K2OsBr4Cl2 (I4/mmm)

This crystal was derived from K2OsBr6 (Fm-3m) by replacing 33.3% of the Br by Cl in an ordered pattern.

Structure relaxed by PBEsol in the program VASP. Also run on that structure: r2SCAN (VASP). Relaxed separately: the machine-learned potential MACE-MPA-0.

Computing times, on virtual CPUs of a shared server
Method | k-points | One run
PBEsol (VASP) | 6×6×6 | 2.9 min on 2 CPUs
r2SCAN (VASP) | 6×6×6 | 6 min on 4 CPUs
MACE-MPA-0 | n/a | under 1 s on 1 CPU
One run is the wall time to compute the 9-atom cell from scratch, at fixed geometry with those k-points, plus any analysis of its bands, orbitals and charges, which differs between methods.

The density of states is a broadened average over interpolated bands, and can be 20% or more from the value at the Fermi level itself. PBEsol often misses the gap of magnetic compounds like this one. The formation energy's elemental references include the Br2 molecule. Bulk K2OsBr4Cl2 was computed with parallel spins. At its relaxed geometry under PBEsol, the lower of two antiparallel starts ends within 15 meV per magnetic atom, so the true order is left open.

The crystal is tetragonal (I4/mmm). Its primitive cell in JSON:
{"lattice_angstrom": [[5.0892, 3.461, 3.461], [5.0892, 3.5986, -3.5986], [0.0, 7.0596, -0.1376]], "species": ["K", "K", "Cl", "Cl", "Br", "Br", "Br", "Br", "Os"], "fractional": [[0.25, 0.25, 0.25], [0.75, 0.75, 0.75], [0.2368, 0.7632, 0.2368], [0.7632, 0.2368, 0.7632], [0.2435, 0.7565, 0.7565], [0.7565, 0.7565, 0.2435], [0.7565, 0.2435, 0.2435], [0.2435, 0.2435, 0.7565], [0.0, 0.0, 0.0]]}

At 0 K, MACE-MPA-0 finds it unstable, with imaginary vibration at the zone centre (down to 31i cm⁻¹).

Method | Formation energy (eV/atom) | Spin moment per atom (μB) | Volume per atom (Å³) | Density of states within 0.4 eV of E_F (states/eV per atom)
PBEsol | −1.076 | 0.22 | 28.17 | 0.44
MACE-MPA-0 | −1.135 | n/a | 31.73 | n/a
r2SCAN | n/a | 0.22 | n/a | 0.29

It has no band gap in PBEsol, and the states at the Fermi level are mainly Os d.